Relaxed structures: SrAgSn

In SrAgSn, every Ag atom was replaced by Li or Zn. Each began in the structure of SrAgSn, and the atoms and the lattice relaxed within its symmetry.

SrAgSn (P-6m2), unstable to distortion according to a learned potential, relaxed in PBEsol (GPAW):
{"group": "P-6m2", "cell": {"a": 4.858, "c": 3.907}, "sites": [["Ag", "1d", "1/3", "2/3", 0.5], ["Sn", "1f", "2/3", "1/3", 0.5], ["Sr", "1a", 0, 0, 0]]}

SrAgSn (P-6m2), unstable to distortion according to a learned potential, relaxed in LDA (our DFT code):
{"group": "P-6m2", "cell": {"a": 4.801, "c": 3.83}, "sites": [["Ag", "1d", "1/3", "2/3", 0.5], ["Sn", "1f", "2/3", "1/3", 0.5], ["Sr", "1a", 0, 0, 0]]}

SrAgSn (P-6m2), unstable to distortion according to a learned potential, relaxed in r2SCAN+D3(BJ)-ATM (our DFT code):
{"group": "P-6m2", "cell": {"a": 4.897, "c": 3.937}, "sites": [["Ag", "1d", "1/3", "2/3", 0.5], ["Sn", "1f", "2/3", "1/3", 0.5], ["Sr", "1a", 0, 0, 0]]}

SrAgSn (P-6m2), unstable to distortion according to a learned potential, relaxed in HSE06 (our DFT code):
{"group": "P-6m2", "cell": {"a": 4.968, "c": 3.886}, "sites": [["Ag", "1d", "1/3", "2/3", 0.5], ["Sn", "1f", "2/3", "1/3", 0.5], ["Sr", "1a", 0, 0, 0]]}

SrAgSn (P-6m2), unstable to distortion according to a learned potential, relaxed in HSE03 (our DFT code):
{"group": "P-6m2", "cell": {"a": 4.972, "c": 3.89}, "sites": [["Ag", "1d", "1/3", "2/3", 0.5], ["Sn", "1f", "2/3", "1/3", 0.5], ["Sr", "1a", 0, 0, 0]]}

SrLiSn (P-6m2), unstable to distortion according to a learned potential, relaxed in PBEsol (GPAW):
{"group": "P-6m2", "cell": {"a": 5.029, "c": 3.771}, "sites": [["Li", "1d", "1/3", "2/3", 0.5], ["Sn", "1f", "2/3", "1/3", 0.5], ["Sr", "1a", 0, 0, 0]]}

SrLiSn (P-6m2), unstable to distortion according to a learned potential, relaxed in LDA (our DFT code):
{"group": "P-6m2", "cell": {"a": 4.954, "c": 3.702}, "sites": [["Li", "1d", "1/3", "2/3", 0.5], ["Sn", "1f", "2/3", "1/3", 0.5], ["Sr", "1a", 0, 0, 0]]}

SrLiSn (P-6m2), unstable to distortion according to a learned potential, relaxed in HSE06 (our DFT code):
{"group": "P-6m2", "cell": {"a": 5.052, "c": 3.869}, "sites": [["Li", "1d", "1/3", "2/3", 0.5], ["Sn", "1f", "2/3", "1/3", 0.5], ["Sr", "1a", 0, 0, 0]]}

SrLiSn (P-6m2), unstable to distortion according to a learned potential, relaxed in HSE03 (our DFT code):
{"group": "P-6m2", "cell": {"a": 5.056, "c": 3.873}, "sites": [["Li", "1d", "1/3", "2/3", 0.5], ["Sn", "1f", "2/3", "1/3", 0.5], ["Sr", "1a", 0, 0, 0]]}

SrZnSn (P-6m2), relaxed in PBEsol (GPAW):
{"group": "P-6m2", "cell": {"a": 4.506, "c": 4.717}, "sites": [["Sn", "1f", "2/3", "1/3", 0.5], ["Sr", "1a", 0, 0, 0], ["Zn", "1d", "1/3", "2/3", 0.5]]}

SrZnSn (P-6m2), relaxed in LDA (our DFT code):
{"group": "P-6m2", "cell": {"a": 4.451, "c": 4.639}, "sites": [["Sn", "1f", "2/3", "1/3", 0.5], ["Sr", "1a", 0, 0, 0], ["Zn", "1d", "1/3", "2/3", 0.5]]}

SrZnSn (P-6m2), relaxed in r2SCAN+D3(BJ)-ATM (our DFT code):
{"group": "P-6m2", "cell": {"a": 4.526, "c": 4.76}, "sites": [["Sn", "1f", "2/3", "1/3", 0.5], ["Sr", "1a", 0, 0, 0], ["Zn", "1d", "1/3", "2/3", 0.5]]}

SrZnSn (P-6m2), relaxed in HSE06 (our DFT code):
{"group": "P-6m2", "cell": {"a": 4.581, "c": 4.792}, "sites": [["Sn", "1f", "2/3", "1/3", 0.5], ["Sr", "1a", 0, 0, 0], ["Zn", "1d", "1/3", "2/3", 0.5]]}

SrZnSn (P-6m2), relaxed in HSE03 (our DFT code):
{"group": "P-6m2", "cell": {"a": 4.584, "c": 4.795}, "sites": [["Sn", "1f", "2/3", "1/3", 0.5], ["Sr", "1a", 0, 0, 0], ["Zn", "1d", "1/3", "2/3", 0.5]]}

SrZnSn (P-6m2), held on the lattice of SrAgSn, relaxed in r2SCAN (our DFT code):
{"group": "P-6m2", "cell": {"a": 4.907, "c": 4.0}, "sites": [["Sn", "1f", "2/3", "1/3", 0.5], ["Sr", "1a", 0, 0, 0], ["Zn", "1d", "1/3", "2/3", 0.5]]}

SrZnSn (P-6m2), held on the lattice of SrAgSn, relaxed in PBEsol (GPAW):
{"group": "P-6m2", "cell": {"a": 4.858, "c": 3.907}, "sites": [["Sn", "1f", "2/3", "1/3", 0.5], ["Sr", "1a", 0, 0, 0], ["Zn", "1d", "1/3", "2/3", 0.5]]}

SrZnSn (P-6m2), held on the lattice of SrAgSn, relaxed in LDA (our DFT code):
{"group": "P-6m2", "cell": {"a": 4.801, "c": 3.83}, "sites": [["Sn", "1f", "2/3", "1/3", 0.5], ["Sr", "1a", 0, 0, 0], ["Zn", "1d", "1/3", "2/3", 0.5]]}

SrZnSn (P-6m2), held on the lattice of SrAgSn, relaxed in HSE06 (our DFT code):
{"group": "P-6m2", "cell": {"a": 4.968, "c": 3.886}, "sites": [["Sn", "1f", "2/3", "1/3", 0.5], ["Sr", "1a", 0, 0, 0], ["Zn", "1d", "1/3", "2/3", 0.5]]}

SrZnSn (P-6m2), held on the lattice of SrAgSn, relaxed in HSE03 (our DFT code):
{"group": "P-6m2", "cell": {"a": 4.972, "c": 3.891}, "sites": [["Sn", "1f", "2/3", "1/3", 0.5], ["Sr", "1a", 0, 0, 0], ["Zn", "1d", "1/3", "2/3", 0.5]]}
